Relaxed structures: BaSrPdGa

Hydrostatic pressure was applied to BaSrPdGa. The atoms and the lattice relaxed at each pressure.

BaSrPdGa (R3m), relaxed in PBEsol (our DFT code):
{"group": "R3m", "cell": {"a": 4.436, "c": 24.437}, "sites": [["Ba", "3a", 0, 0, 0.9993], ["Ga", "3a", 0, 0, 0.2451], ["Pd", "3a", 0, 0, 0.5783], ["Sr", "3a", 0, 0, 0.8311]]}

BaSrPdGa (R3m), relaxed in vdW-DF2 (VASP):
{"group": "R3m", "cell": {"a": 4.658, "c": 24.651}, "sites": [["Ba", "3a", 0, 0, 0.9977], ["Ga", "3a", 0, 0, 0.7547], ["Pd", "3a", 0, 0, 0.4237], ["Sr", "3a", 0, 0, 0.17]]}

BaSrPdGa (R3m), relaxed in vdW-DF (SIESTA) (doubtful: it relaxed to a cell whose proportions differ from the given one's by over 8%):
{"group": "R3m", "cell": {"a": 4.598, "c": 24.182}, "sites": [["Ba", "3a", 0, 0, 0.9977], ["Ga", "3a", 0, 0, 0.7553], ["Pd", "3a", 0, 0, 0.4222], ["Sr", "3a", 0, 0, 0.171]]}

BaSrPdGa (R3m), at 2 GPa, relaxed in r2SCAN (our DFT code):
{"group": "R3m", "cell": {"a": 4.402, "c": 24.009}, "sites": [["Ba", "3a", 0, 0, 0.0029], ["Ga", "3a", 0, 0, 0.2445], ["Pd", "3a", 0, 0, 0.5783], ["Sr", "3a", 0, 0, 0.8281]]}

BaSrPdGa (R3m), at 2 GPa, relaxed in vdW-DF2 (VASP):
{"group": "R3m", "cell": {"a": 4.571, "c": 23.302}, "sites": [["Ba", "3a", 0, 0, 0.0067], ["Ga", "3a", 0, 0, 0.2447], ["Pd", "3a", 0, 0, 0.5765], ["Sr", "3a", 0, 0, 0.8258]]}

BaSrPdGa (R3m), at 2 GPa, relaxed in HSE06 (our DFT code):
{"group": "R3m", "cell": {"a": 4.461, "c": 23.548}, "sites": [["Ba", "3a", 0, 0, 0.0024], ["Ga", "3a", 0, 0, 0.2447], ["Pd", "3a", 0, 0, 0.5782], ["Sr", "3a", 0, 0, 0.8285]]}

BaSrPdGa (R3m), at 2 GPa, relaxed in vdW-DF (SIESTA):
{"group": "R3m", "cell": {"a": 4.535, "c": 22.904}, "sites": [["Ba", "3a", 0, 0, 0.0058], ["Ga", "3a", 0, 0, 0.2444], ["Pd", "3a", 0, 0, 0.5776], ["Sr", "3a", 0, 0, 0.8259]]}

BaSrPdGa (R3m), at 4 GPa, relaxed in r2SCAN (our DFT code):
{"group": "R3m", "cell": {"a": 4.377, "c": 22.534}, "sites": [["Ba", "3a", 0, 0, 0.0064], ["Ga", "3a", 0, 0, 0.2442], ["Pd", "3a", 0, 0, 0.5781], ["Sr", "3a", 0, 0, 0.8251]]}

BaSrPdGa (R3m), at 4 GPa, relaxed in PBEsol (our DFT code):
{"group": "R3m", "cell": {"a": 4.387, "c": 20.913}, "sites": [["Ba", "3a", 0, 0, 0.9918], ["Ga", "3a", 0, 0, 0.7555], ["Pd", "3a", 0, 0, 0.4221], ["Sr", "3a", 0, 0, 0.1768]]}

BaSrPdGa (R3m), at 4 GPa, relaxed in vdW-DF2 (VASP):
{"group": "R3m", "cell": {"a": 4.545, "c": 21.866}, "sites": [["Ba", "3a", 0, 0, 0.0097], ["Ga", "3a", 0, 0, 0.2445], ["Pd", "3a", 0, 0, 0.5763], ["Sr", "3a", 0, 0, 0.8233]]}

BaSrPdGa (R3m), at 4 GPa, relaxed in HSE06 (our DFT code):
{"group": "R3m", "cell": {"a": 4.423, "c": 22.251}, "sites": [["Ba", "3a", 0, 0, 0.9942], ["Ga", "3a", 0, 0, 0.7553], ["Pd", "3a", 0, 0, 0.4222], ["Sr", "3a", 0, 0, 0.1744]]}

BaSrPdGa (R3m), at 6 GPa, relaxed in r2SCAN (our DFT code):
{"group": "R3m", "cell": {"a": 4.648, "c": 15.931}, "sites": [["Ba", "3a", 0, 0, 0.0238], ["Ga", "3a", 0, 0, 0.2478], ["Pd", "3a", 0, 0, 0.574], ["Sr", "3a", 0, 0, 0.8083]]}

BaSrPdGa (R3m), at 6 GPa, relaxed in PBEsol (our DFT code):
{"group": "R3m", "cell": {"a": 4.617, "c": 15.325}, "sites": [["Ba", "3a", 0, 0, 0.0248], ["Ga", "3a", 0, 0, 0.2486], ["Pd", "3a", 0, 0, 0.5746], ["Sr", "3a", 0, 0, 0.8058]]}

BaSrPdGa (R3m), at 6 GPa, relaxed in vdW-DF2 (VASP):
{"group": "R3m", "cell": {"a": 4.77, "c": 16.773}, "sites": [["Ba", "3a", 0, 0, 0.0218], ["Ga", "3a", 0, 0, 0.2471], ["Pd", "3a", 0, 0, 0.5725], ["Sr", "3a", 0, 0, 0.8123]]}

BaSrPdGa (R3m), at 6 GPa, relaxed in HSE06 (our DFT code):
{"group": "R3m", "cell": {"a": 4.669, "c": 15.956}, "sites": [["Ba", "3a", 0, 0, 0.0231], ["Ga", "3a", 0, 0, 0.2482], ["Pd", "3a", 0, 0, 0.5739], ["Sr", "3a", 0, 0, 0.8086]]}

BaSrPdGa (R3m), at 6 GPa, relaxed in vdW-DF (SIESTA):
{"group": "R3m", "cell": {"a": 4.791, "c": 15.829}, "sites": [["Ba", "3a", 0, 0, 0.0245], ["Ga", "3a", 0, 0, 0.2497], ["Pd", "3a", 0, 0, 0.571], ["Sr", "3a", 0, 0, 0.8086]]}
